Relaxed structures: AlPO4

In AlPO4, every Al atom was replaced by Ti, Ga or Tl. Each began in the structure of AlPO4, and the atoms and the lattice relaxed within its symmetry.

AlPO4 (Cmcm), relaxed in SOGGA11 (VASP):
{"group": "Cmcm", "cell": {"a": 5.149, "b": 7.708, "c": 6.177}, "sites": [["Al", "4a", 0, 0, 0], ["O", "8f", 0, 0.2302, 0.5496], ["O", "8g", 0.2465, 0.4599, 0.75], ["P", "4c", 0, 0.3405, 0.75]]}

TiPO4 (Cmcm), relaxed in r2SCAN (VASP):
{"group": "Cmcm", "cell": {"a": 5.47, "b": 8.035, "c": 5.853}, "sites": [["O", "8f", 0, 0.2423, 0.5368], ["O", "8g", 0.231, 0.463, 0.75], ["P", "4c", 0, 0.3493, 0.75], ["Ti", "4a", 0, 0, 0]]}

TiPO4 (Cmcm), relaxed in SOGGA11 (VASP):
{"group": "Cmcm", "cell": {"a": 5.517, "b": 8.207, "c": 6.068}, "sites": [["O", "8f", 0, 0.2372, 0.5458], ["O", "8g", 0.2295, 0.4546, 0.75], ["P", "4c", 0, 0.3433, 0.75], ["Ti", "4a", 0, 0, 0]]}

GaPO4 (Cmcm), relaxed in SOGGA11 (VASP):
{"group": "Cmcm", "cell": {"a": 5.251, "b": 7.855, "c": 6.431}, "sites": [["Ga", "4a", 0, 0, 0], ["O", "8f", 0, 0.2333, 0.5546], ["O", "8g", 0.2416, 0.4561, 0.75], ["P", "4c", 0, 0.3397, 0.75]]}

TlPO4 (Cmcm), relaxed in SOGGA11 (VASP):
{"group": "Cmcm", "cell": {"a": 5.596, "b": 8.384, "c": 7.486}, "sites": [["O", "8f", 0, 0.2407, 0.5782], ["O", "8g", 0.2267, 0.4454, 0.75], ["P", "4c", 0, 0.3396, 0.75], ["Tl", "4a", 0, 0, 0]]}

GaPO4 (Cmcm), held on the lattice of AlPO4, relaxed in SOGGA11 (VASP):
{"group": "Cmcm", "cell": {"a": 5.15, "b": 7.708, "c": 6.177}, "sites": [["Ga", "4a", 0, 0, 0], ["O", "8f", 0, 0.2406, 0.5459], ["O", "8g", 0.2432, 0.4658, 0.75], ["P", "4c", 0, 0.3455, 0.75]]}
